Relaxed structures: W3Mo

Films of W3Mo with (010) faces were cut to different thicknesses. Each has the bulk's composition, and bare surfaces. Indices refer to the conventional cell of the ordered crystal (Immm). On the cubic axes of the simpler crystal in which Mo and W aren't told apart, (010) is of the type {110}. The in-plane lattice was held at the bulk's, and all atoms relaxed.

W3Mo (Immm), relaxed in PBEsol (GPAW):
{"group": "Immm", "cell": {"a": 3.147, "b": 4.456, "c": 8.9}, "sites": [["Mo", "2a", 0, 0, 0], ["W", "2c", 0, 0, 0.5], ["W", "4j", 0, 0.5, 0.25]]}

The (010) surface of W3Mo (Immm), 4.5 Å film, relaxed in PBEsol (GPAW):
8
Lattice="8.8998 0 0 0 3.1471 0 0 0 15.2282" pbc="T T F"
W 2.224 0 6.592
W 6.676 0 6.592
W 0 1.574 6.609
Mo 4.45 1.574 6.572
W 4.45 0 8.619
W 2.226 1.574 8.636
W 6.674 1.574 8.636
Mo 0 0 8.656

The (010) surface of W3Mo (Immm), 6.7 Å film, relaxed in PBEsol (GPAW):
12
Lattice="8.8998 0 0 0 3.1471 0 0 0 17.4564" pbc="T T F"
W 2.222 0 6.576
W 6.678 0 6.576
W 0 1.574 6.575
Mo 4.45 1.574 6.578
Mo 0 0 8.728
W 4.45 0 8.728
W 2.222 1.574 8.728
W 6.678 1.574 8.728
W 2.222 0 10.881
W 6.678 0 10.881
W 0 1.574 10.882
Mo 4.45 1.574 10.878

The (010) surface of W3Mo (Immm), 8.9 Å film, relaxed in PBEsol (GPAW):
16
Lattice="8.8998 0 0 0 3.1471 0 0 0 19.6845" pbc="T T F"
W 2.215 0 6.572
W 6.685 0 6.572
W 0 1.574 6.579
Mo 4.45 1.574 6.568
Mo 0 0 8.734
W 4.45 0 8.708
W 2.223 1.574 8.726
W 6.677 1.574 8.726
W 2.227 0 10.959
W 6.673 0 10.959
W 0 1.574 10.976
Mo 4.45 1.574 10.95
Mo 0 0 13.117
W 4.45 0 13.106
W 2.235 1.574 13.113
W 6.665 1.574 13.113
